Crystal record: HfZr3O8 (Immm)

This crystal was modelled from HfTi3O8 (Immm; itself made from TiO2 by substitution) by replacing Ti by Zr.

Method
Structure relaxed by PBE in a DFT program. Also run on that structure: the hybrid HSE06. Relaxed separately: the machine-learned potential MACE-MPA-0 and r2SCAN.

Computing times, on virtual CPUs of a shared Intel Xeon (Granite Rapids) server
Method | k-points | One run
PBE | 7×7×7 | 1.7 min on 1 CPU
r2SCAN | 7×7×7 | 69 s on 1 CPU
HSE06 | 4×4×4 | 86 s on 4 CPUs
MACE-MPA-0 | n/a | under 1 s on 1 CPU
One run is the wall time to compute the 12-atom cell from scratch, at fixed geometry with those k-points, plus any analysis of its bands, orbitals and charges, which differs between methods.

Structure
The crystal is orthorhombic (Immm). Its primitive cell in POSCAR format:
HfZr3O8
1.0
3.4639 -3.2575 -3.4601
-3.4639 3.2575 -3.4601
3.4639 3.2575 3.4601
O Zr Hf
8 3 1
Direct
0.694 0.7485 0.4425
0.8056 0.3056 0.5
0.1944 0.6944 0.5
0.306 0.7485 0.0546
0.694 0.2515 0.9454
0.805 0.805 0
0.195 0.195 0
0.306 0.2515 0.5575
0.5 0 0.5
0 0.75 0.75
0 0.25 0.25
0.5 0.5 0

Hf has 6 O at 2.10 to 2.11 Å; Zr has 6 O at 2.11 to 2.12 Å.

Stability
At 0 K, PBE finds no imaginary vibration at the zone centre.

Properties
Property | Method and value
Band gap (eV) | PBE gives 3.62, HSE06 gives 5.22, r2SCAN gives 4.19
Formation energy (eV/atom) | PBE gives −3.391
Volume per atom (Å³) | PBE gives 13.01, MACE-MPA-0 gives 13.18, r2SCAN gives 12.79
Bulk modulus (GPa) | PBE gives 199, MACE-MPA-0 gives 199
Harmonic-mean hole mass (m_e) | PBE gives 1.97
Shear modulus (GPa) | PBE gives 95, MACE-MPA-0 gives 90
Highest TO phonon at Γ (cm⁻¹) | PBE gives 753, MACE-MPA-0 gives 729

In PBE the gap is nearly direct; the valence edge is mainly O p; the conduction edge is mainly Zr d.